Crystal record: SnGeN2 (R3m)

This crystal was built from MgGeN2 (R3m; itself made from GaN by substitution) by replacing Mg by Sn.

PBE: plane-wave DFT (VASP), gave the structure
HSE06: hybrid DFT (VASP), at the PBE geometry
PET-OMat-S: machine-learned potential, relaxed for itself

Computing times, on virtual CPUs of a shared server
Method | k-points | One run
PBE (VASP) | 10×10×10 | 86 s on 1 CPU
HSE06 (VASP) | 6×6×6 | 5.5 min on 6 CPUs
PET-OMat-S | n/a | under 1 s on 1 CPU
One run is the wall time to compute the 4-atom cell from scratch, at fixed geometry with those k-points, plus any analysis of its bands, orbitals and charges, which differs between methods.

The cell's proportions changed by 50% as it relaxed. In PBE, the valence edge lies off the points of symmetry and was only roughly located, which at times puts the hole mass 10% or more off.

Property | Method and value
Band gap (eV) | PBE gives 0.81, HSE06 gives 1.51
Formation energy (eV/atom) | PBE gives 0.168, PET-OMat-S gives 0.106
Volume per atom (Å³) | PBE gives 17.91, PET-OMat-S gives 17.96
Mean static permittivity | PBE gives 11.2
Harmonic-mean electron mass (m_e) | PBE gives 0.301
Harmonic-mean hole mass (m_e) | PBE gives 1.02

In PBE the gap is indirect; the valence edge is mainly Sn s, Sn p and N p; the conduction edge is mainly N s and Ge s. LDA in the program Quantum ESPRESSO disagrees on the volume per atom, giving 15.65 Å³.

At 0 K, PBE finds almost no stiffness against one strain, though PBE in the program Quantum ESPRESSO finds no imaginary vibration at the zone centre. In PBE it is unstable against its elements.

The crystal is trigonal (R3m). Its primitive cell in JSON:
{"lattice_angstrom": [[-3.2004, 0.0, 0.0], [1.6002, -2.7717, 0.0], [1.6002, 0.9239, 8.0744]], "species": ["N", "N", "Sn", "Ge"], "fractional": [[0.322, 0.661, 0.983], [0.1892, 0.0946, 0.2837], [0.9544, 0.4772, 0.4316], [0.0344, 0.0172, 0.0516]]}